Crystal record: Cd2Sn2S3Te (Amm2)

This crystal was built from Pb2Sn2S3Te (Amm2; itself made from PbS by substitution) by replacing Pb by Cd.

rVV10: plane-wave DFT (our DFT code), gave the structure
r2SCAN+rVV10: meta-GGA DFT (our DFT code), relaxed for itself
vdW-DF3-opt2: plane-wave DFT (Quantum ESPRESSO), relaxed for itself

Computing times, on virtual CPUs of a shared AMD EPYC server
Method | k-points | One run
rVV10 (our DFT code) | 5×10×10 | 1.9 min on 1 CPU
vdW-DF3-opt2 (Quantum ESPRESSO) | 5×10×10 | not given
r2SCAN+rVV10 (our DFT code) | 5×10×10 | 85 s on 1 CPU
HSE06 (our DFT code) | 3×6×6 | 51 s on 4 CPUs
One run is the wall time to compute the 8-atom cell from scratch, at fixed geometry with those k-points, plus any analysis of its bands, orbitals and charges, which differs between methods.

A machine-learned potential finds that this structure, once disturbed, distorts and gains at least 110 meV per atom. The formation energy's elemental references include the S8 molecule. vdW-DF3-opt2 is a nonlocal van der Waals functional of the third generation, whose exchange and kernel were fitted together to molecular dimers. The density of states is a broadened average over interpolated bands, and can be 20% or more from the value at the Fermi level itself. The geometry comes from the rVV10 functional, which tends to make lattice constants too large, by up to about 3%. A review of the runs doubts the highest phonon at Γ, volume per atom, density of states and formation energy from r2SCAN+rVV10 (our DFT code), as this method may have relaxed the cell to another structure than the given one.

The crystal is orthorhombic (Amm2). Its primitive cell in POSCAR format:
Cd2Sn2S3Te
1.0
8.5882 0 0
0 2.0267 5.8928
0 -2.0267 5.8928
S Sn Te Cd
3 2 1 2
Direct
0.5 0.3602 0.3602
0.7318 0.6342 0.6342
0.2682 0.6342 0.6342
0.7246 0.8583 0.8583
0.2754 0.8583 0.8583
0 0.3892 0.3892
0.5 0.1325 0.1325
0 0.1332 0.1332

Property | rVV10 | r2SCAN+rVV10 | vdW-DF3-opt2
Formation energy (eV/atom) | −0.382 | −0.435 | −0.368
Volume per atom (Å³) | 25.64 | 23.86 | 24.29
Density of states at E_F (states/eV per atom) | 0.23 | 0.07 | 0.24
Highest phonon at Γ (cm⁻¹) | 226 | 276 | n/a

It has no band gap in rVV10.

At 0 K, rVV10 finds it unstable, with imaginary vibration at the zone centre (down to 36i cm⁻¹), though local-orbital LDA in the program CP2K finds no imaginary vibration at the zone centre.